Relaxed structures: HfV4S5Se5

Hydrostatic pressure was applied to HfV4S5Se5. The atoms and the lattice relaxed at each pressure.

HfV4S5Se5 (P3m1), at 1 GPa, spin-polarized, relaxed in PBE+D3(BJ) (GPAW):
{"group": "P3m1", "cell": {"a": 3.324, "c": 28.315}, "sites": [["Hf", "1a", 0, 0, 0.4971], ["S", "1b", "1/3", "2/3", 0.3429], ["S", "1b", "1/3", "2/3", 0.9584], ["S", "1c", "2/3", "1/3", 0.0481], ["S", "1c", "2/3", "1/3", 0.2444], ["S", "1c", "2/3", "1/3", 0.6519], ["Se", "1b", "1/3", "2/3", 0.1526], ["Se", "1b", "1/3", "2/3", 0.5595], ["Se", "1b", "1/3", "2/3", 0.7564], ["Se", "1c", "2/3", "1/3", 0.4347], ["Se", "1c", "2/3", "1/3", 0.8539], ["V", "1a", 0, 0, 0.0961], ["V", "1a", 0, 0, 0.2936], ["V", "1a", 0, 0, 0.6999], ["V", "1a", 0, 0, 0.9104]]}

HfV4S5Se5 (P3m1), at 2 GPa, spin-polarized, relaxed in PBE+D3(BJ) (GPAW):
{"group": "P3m1", "cell": {"a": 3.308, "c": 28.0}, "sites": [["Hf", "1a", 0, 0, 0.4972], ["S", "1b", "1/3", "2/3", 0.3435], ["S", "1b", "1/3", "2/3", 0.9587], ["S", "1c", "2/3", "1/3", 0.0473], ["S", "1c", "2/3", "1/3", 0.2436], ["S", "1c", "2/3", "1/3", 0.6516], ["Se", "1b", "1/3", "2/3", 0.1532], ["Se", "1b", "1/3", "2/3", 0.5605], ["Se", "1b", "1/3", "2/3", 0.7574], ["Se", "1c", "2/3", "1/3", 0.434], ["Se", "1c", "2/3", "1/3", 0.853], ["V", "1a", 0, 0, 0.0961], ["V", "1a", 0, 0, 0.2935], ["V", "1a", 0, 0, 0.7004], ["V", "1a", 0, 0, 0.91]]}

HfV4S5Se5 (P3m1), at 4 GPa, spin-polarized, relaxed in PBE+D3(BJ) (GPAW):
{"group": "P3m1", "cell": {"a": 3.276, "c": 27.6}, "sites": [["Hf", "1a", 0, 0, 0.4974], ["S", "1b", "1/3", "2/3", 0.3442], ["S", "1b", "1/3", "2/3", 0.9595], ["S", "1c", "2/3", "1/3", 0.0462], ["S", "1c", "2/3", "1/3", 0.2424], ["S", "1c", "2/3", "1/3", 0.6511], ["Se", "1b", "1/3", "2/3", 0.1539], ["Se", "1b", "1/3", "2/3", 0.5619], ["Se", "1b", "1/3", "2/3", 0.7587], ["Se", "1c", "2/3", "1/3", 0.4329], ["Se", "1c", "2/3", "1/3", 0.852], ["V", "1a", 0, 0, 0.096], ["V", "1a", 0, 0, 0.2933], ["V", "1a", 0, 0, 0.7009], ["V", "1a", 0, 0, 0.9097]]}
